Sc2Ni3Ge (P63/mmc)

Sc2Ni3Ge was derived from Sc2Ni3Si (P63/mmc) by replacing Si by Ge.

Structure relaxed by r2SCAN in the program VASP. Also run on that structure: TM (VASP). Relaxed separately: PBEsol (VASP) and the machine-learned potential PET-OMat-S.

Computing times, on virtual CPUs of a shared Intel Xeon server
Method | k-points | One run
r2SCAN (VASP) | 7×7×4 | not given
r2SCAN (GPAW) | 7×7×4 | 9.2 min on 8 CPUs
PBEsol (VASP) | 7×7×4 | not given
TM (VASP) | 7×7×4 | not given
PET-OMat-S | n/a | under 1 s on 1 CPU
PBEsol+DMFT (w2dynamics) | 8×8×4 | not given
One run is the wall time to compute the 12-atom cell from scratch, at fixed geometry with those k-points, plus any analysis of its bands, orbitals and charges, which differs between methods. DMFT's k-points and times are for primitive cells, which can have fewer atoms, and one run covers its bands and all the iterations of its loop.

The properties listed below are for a state with no moment on Ni. TM is Tao and Mo's meta-GGA, which comes from an expansion of the density matrix. The density of states is a broadened average over interpolated bands, and can be 20% or more from the value at the Fermi level itself. The k-mesh alone can make changes of about 3% in the density of states, so its trend here is hardly resolved.

The crystal is hexagonal (P63/mmc). Its primitive cell in extended XYZ format, in Å:
12
Lattice="4.9974 0 0 -2.4987 4.3279 0 0 0 7.8101" pbc="T T T"
Ge 0 0 0
Ge 0 0 3.905
Sc 0 2.885 0.466
Sc 2.499 1.443 7.344
Sc 2.499 1.443 4.372
Sc 0 2.885 3.439
Ni 2.499 2.856 1.953
Ni 0 1.472 5.858
Ni -1.224 3.592 5.858
Ni 3.723 0.736 1.953
Ni 1.275 0.736 1.953
Ni 1.224 3.592 5.858

Formation energy (eV/atom): r2SCAN gives −0.670, PBEsol gives −0.702, PET-OMat-S gives −0.656
Volume per atom (Å³): r2SCAN gives 14.08, PBEsol gives 13.82, PET-OMat-S gives 14.29
Bulk modulus (GPa): PET-OMat-S gives 132
Density of states within 0.4 eV of E_F (states/eV per atom): r2SCAN gives 0.57, PBEsol gives 0.63, TM gives 0.62

It has no band gap in r2SCAN, and the states at the Fermi level are mainly Ni d and Sc d. Dynamical mean-field theory (PBEsol+DMFT in w2dynamics; U = 8.5 eV and J = 0.93 eV on Ni d) describes the paramagnet at 600 K. Such results depend on U and J. The paramagnet is a Fermi liquid. It has a mass enhancement of 1.2 and no large unscreened d moment.

At 0 K, PET-OMat-S finds no imaginary vibration in a supercell of 48 atoms.